Relaxed structures: MgAl

Films of MgAl were cut with (10-10) or (11-20) faces. Each has the bulk's composition, and bare surfaces. Indices refer to the conventional cell of the ordered crystal (R-3m). On the cubic axes of the simpler crystal in which Al and Mg aren't told apart, (10-10) is of the type {211} and (11-20) is of the type {110}. The in-plane lattice was held at the bulk's, and all atoms relaxed.

MgAl (R-3m), relaxed in PBE (VASP):
{"group": "R-3m", "cell": {"a": 3.031, "c": 14.69}, "sites": [["Al", "3a", 0, 0, 0], ["Mg", "3b", 0, 0, 0.5]]}

The (10-10) surface of MgAl (R-3m), 9.6 Å film, relaxed in PBE (VASP):
22
Lattice="14.6896 0 0 0 3.031 0 0 0 21.7474" pbc="T T F"
Mg 11.986 1.515 6.67
Mg 1.735 0 6.923
Al 4.217 1.515 7.117
Al 9.635 0 7.687
Mg 7.176 1.515 8
Al 14.42 1.515 8.451
Al 4.947 0 9.311
Mg 12.122 0 9.378
Mg 2.404 1.515 9.694
Al 9.74 1.515 10.057
Al 0 0 10.874
Mg 7.345 0 10.874
Al 4.95 1.515 11.69
Mg 12.285 1.515 12.054
Mg 2.568 0 12.369
Al 9.743 0 12.437
Al 0.27 1.515 13.296
Mg 7.514 1.515 13.747
Al 5.055 0 14.061
Al 10.473 1.515 14.63
Mg 12.955 0 14.825
Mg 2.704 1.515 15.078

The (11-20) surface of MgAl (R-3m), 9.1 Å film, relaxed in PBE (VASP):
12
Lattice="5.1999 -0.0004 0 -1.7664 4.9438 0 0 0 20.5755" pbc="T T F"
Mg 2.6 0 6.463
Al -0.883 2.472 6.827
Al 0 0 8.032
Mg 1.717 2.472 7.971
Mg 2.6 0 9.519
Al -0.883 2.472 9.627
Al 0 0 10.948
Mg 1.717 2.472 11.057
Al -0.883 2.472 12.543
Mg 2.6 0 12.605
Al 0 0 13.749
Mg 1.717 2.472 14.113
